Relaxed structures: TaMoN

The amount of La in TaMoN was varied, by putting it in place of one Ta atom in cells of 24 and 12 atoms. In each cell the atoms and the lattice relaxed.

TaMoN (P4/nmm), relaxed in SCAN+rVV10 (VASP):
{"group": "P4/nmm", "origin": 2, "cell": {"a": 3.067, "c": 7.801}, "sites": [["Mo", "2c", 0.25, 0.25, 0.4025], ["N", "2c", 0.25, 0.25, 0.1224], ["Ta", "2c", 0.25, 0.25, 0.833]]}

La substituting for Ta in TaMoN (P4/nmm), 12.5% La, relaxed in r2SCAN (our DFT code):
{"group": "I4mm", "cell": {"a": 6.27, "c": 15.701}, "sites": [["La", "2a", 0, 0, 0.0771], ["Mo", "2a", 0, 0, 0.2989], ["Mo", "2a", 0, 0, 0.7939], ["Mo", "4b", 0, 0.5, 0.2986], ["Mo", "8c", 0.2471, 0.2471, 0.7049], ["N", "2a", 0, 0, 0.4374], ["N", "2a", 0, 0, 0.925], ["N", "4b", 0, 0.5, 0.4382], ["N", "8c", 0.2311, 0.2311, 0.5621], ["Ta", "2a", 0, 0, 0.5868], ["Ta", "4b", 0, 0.5, 0.0857], ["Ta", "8c", 0.2454, 0.2454, 0.417]]}

La substituting for Ta in TaMoN (P4/nmm), 12.5% La, relaxed in PBEsol (our DFT code):
{"group": "I4mm", "cell": {"a": 6.243, "c": 15.55}, "sites": [["La", "2a", 0, 0, 0.0776], ["Mo", "2a", 0, 0, 0.299], ["Mo", "2a", 0, 0, 0.7937], ["Mo", "4b", 0, 0.5, 0.2983], ["Mo", "8c", 0.2474, 0.2474, 0.7047], ["N", "2a", 0, 0, 0.4373], ["N", "2a", 0, 0, 0.925], ["N", "4b", 0, 0.5, 0.4373], ["N", "8c", 0.2319, 0.2319, 0.5627], ["Ta", "2a", 0, 0, 0.5863], ["Ta", "4b", 0, 0.5, 0.0837], ["Ta", "8c", 0.247, 0.247, 0.4183]]}

La substituting for Ta in TaMoN (P4/nmm), 12.5% La, relaxed in r2SCAN+SOC (our DFT code):
{"group": "I4mm", "cell": {"a": 6.269, "c": 15.702}, "sites": [["La", "2a", 0, 0, 0.077], ["Mo", "2a", 0, 0, 0.2989], ["Mo", "2a", 0, 0, 0.794], ["Mo", "4b", 0, 0.5, 0.2986], ["Mo", "8c", 0.2471, 0.2471, 0.7049], ["N", "2a", 0, 0, 0.4375], ["N", "2a", 0, 0, 0.925], ["N", "4b", 0, 0.5, 0.4382], ["N", "8c", 0.2311, 0.2311, 0.562], ["Ta", "2a", 0, 0, 0.5869], ["Ta", "4b", 0, 0.5, 0.0858], ["Ta", "8c", 0.2453, 0.2453, 0.417]]}

La substituting for Ta in TaMoN (P4/nmm), 12.5% La, relaxed in SCAN+rVV10 (VASP):
{"group": "I4mm", "cell": {"a": 6.245, "c": 15.671}, "sites": [["La", "2a", 0, 0, 0.0761], ["Mo", "2a", 0, 0, 0.2989], ["Mo", "2a", 0, 0, 0.794], ["Mo", "4b", 0, 0.5, 0.2991], ["Mo", "8c", 0.2475, 0.2475, 0.7048], ["N", "2a", 0, 0, 0.4377], ["N", "2a", 0, 0, 0.925], ["N", "4b", 0, 0.5, 0.4387], ["N", "8c", 0.2311, 0.2311, 0.5618], ["Ta", "2a", 0, 0, 0.5871], ["Ta", "4b", 0, 0.5, 0.0862], ["Ta", "8c", 0.2449, 0.2449, 0.4166]]}

La substituting for Ta in TaMoN (P4/nmm), 12.5% La, relaxed in HSE06 (our DFT code):
{"group": "I4mm", "cell": {"a": 6.245, "c": 15.623}, "sites": [["La", "2a", 0, 0, 0.0767], ["Mo", "2a", 0, 0, 0.2987], ["Mo", "2a", 0, 0, 0.7936], ["Mo", "4b", 0, 0.5, 0.2983], ["Mo", "8c", 0.2472, 0.2472, 0.7052], ["N", "2a", 0, 0, 0.4372], ["N", "2a", 0, 0, 0.9245], ["N", "4b", 0, 0.5, 0.4377], ["N", "8c", 0.2314, 0.2314, 0.5625], ["Ta", "2a", 0, 0, 0.5868], ["Ta", "4b", 0, 0.5, 0.0857], ["Ta", "8c", 0.2454, 0.2454, 0.4171]]}

La substituting for Ta in TaMoN (P4/nmm), 25% La, relaxed in r2SCAN (our DFT code):
12
Lattice="-3.1865 3.1865 0 -3.1865 -3.1865 0 0 -3.1865 7.8753" pbc="T T T"
N -3.187 -1.593 0.905
N -3.187 1.593 0.905
Ta -1.593 0 1.304
La -4.78 0 1.379
Mo -3.187 -1.593 3.257
Mo -3.187 1.593 3.257
Mo -4.78 -3.187 4.666
Mo -1.593 -3.187 4.735
Ta -3.187 -4.78 6.588
Ta -3.187 -1.593 6.588
N -4.78 -3.187 6.764
N -1.593 -3.187 6.903

La substituting for Ta in TaMoN (P4/nmm), 25% La, relaxed in PBEsol (our DFT code):
12
Lattice="-3.1662 3.1662 0 -3.1662 -3.1662 0 0 -3.1662 7.8098" pbc="T T T"
N -3.166 -1.583 0.909
N -3.166 1.583 0.909
Ta -1.583 0 1.259
La -4.749 0 1.38
Mo -3.166 -1.583 3.22
Mo -3.166 1.583 3.22
Mo -4.749 -3.166 4.628
Mo -1.583 -3.166 4.694
Ta -3.166 -4.749 6.547
Ta -3.166 -1.583 6.547
N -4.749 -3.166 6.712
N -1.583 -3.166 6.832

La substituting for Ta in TaMoN (P4/nmm), 25% La, relaxed in r2SCAN+SOC (our DFT code):
12
Lattice="-3.1859 3.1859 0 -3.1859 -3.1859 0 0 -3.1859 7.876" pbc="T T T"
N -3.186 -1.593 0.904
N -3.186 1.593 0.904
Ta -1.593 0 1.305
La -4.779 0 1.379
Mo -3.186 -1.593 3.257
Mo -3.186 1.593 3.257
Mo -4.779 -3.186 4.667
Mo -1.593 -3.186 4.736
Ta -3.186 -4.779 6.588
Ta -3.186 -1.593 6.588
N -4.779 -3.186 6.766
N -1.593 -3.186 6.904

La substituting for Ta in TaMoN (P4/nmm), 25% La, relaxed in SCAN+rVV10 (VASP):
12
Lattice="-3.1735 3.1735 0 -3.1735 -3.1735 0 0 -3.1735 7.856" pbc="T T T"
N -3.173 -1.587 0.902
N -3.173 1.587 0.902
Ta -1.587 0 1.313
La -4.76 0 1.37
Mo -3.173 -1.587 3.244
Mo -3.173 1.587 3.244
Mo -4.76 -3.173 4.651
Mo -1.587 -3.173 4.721
Ta -3.173 -4.76 6.57
Ta -3.173 -1.587 6.57
N -4.76 -3.173 6.753
N -1.587 -3.173 6.893

La substituting for Ta in TaMoN (P4/nmm), 25% La, relaxed in HSE06 (our DFT code):
12
Lattice="-3.1759 3.1759 0 -3.1759 -3.1759 0 0 -3.1759 7.8325" pbc="T T T"
N -3.176 -1.588 0.91
N -3.176 1.588 0.91
Ta -1.588 0 1.31
La -4.764 0 1.357
Mo -3.176 -1.588 3.242
Mo -3.176 1.588 3.242
Mo -4.764 -3.176 4.633
Mo -1.588 -3.176 4.7
Ta -3.176 -4.764 6.556
Ta -3.176 -1.588 6.556
N -4.764 -3.176 6.722
N -1.588 -3.176 6.857
